Orthorhombic TaWO4 from first principles

This crystal was derived from TaNbO4 (Pmmm; itself made from NbO2 by substitution) by replacing Nb by W.

VASP relaxed the cell in r2SCAN, with PBE PAW potentials (O, Ta_pv, W_sv), a 520 eV cutoff, Gaussian smearing of 0.1 eV.

Computing times, on virtual CPUs of a shared server
Method | k-points | One run
r2SCAN (VASP) | 11×4×4 | not given
r2SCAN (GPAW) | 11×4×4 | 11 min on 8 CPUs
rSCAN (VASP) | 11×4×4 | not given
One run is the wall time to compute the 12-atom cell from scratch, at fixed geometry with those k-points, plus any analysis of its bands, orbitals and charges, which differs between methods.

The density of states is a broadened average over interpolated bands, and can be 20% or more from the value at the Fermi level itself.

Orthorhombic, Pmmm (No. 47), with a = 2.774 Å, b = 7.035 Å, c = 7.041 Å
O 2q (0, 0, 0.281), 2p (1/2, 0.285, 1/2), 2r (0, 1/2, 0.217), 2o (1/2, 0.218, 0)
W 1a (0, 0, 0), 1f (1/2, 1/2, 0)
Ta 1d (1/2, 0, 1/2), 1g (0, 1/2, 1/2)

Method | Formation energy (eV/atom) | Volume per atom (Å³) | Density of states within 0.4 eV of E_F (states/eV per atom)
r2SCAN | −2.390 | 11.45 | 0.39

It has no band gap in r2SCAN, and the states at the Fermi level are mainly W d and Ta d. The machine-learned potential CHGNet 0.3.0 has no result, as it relaxes the crystal to another structure.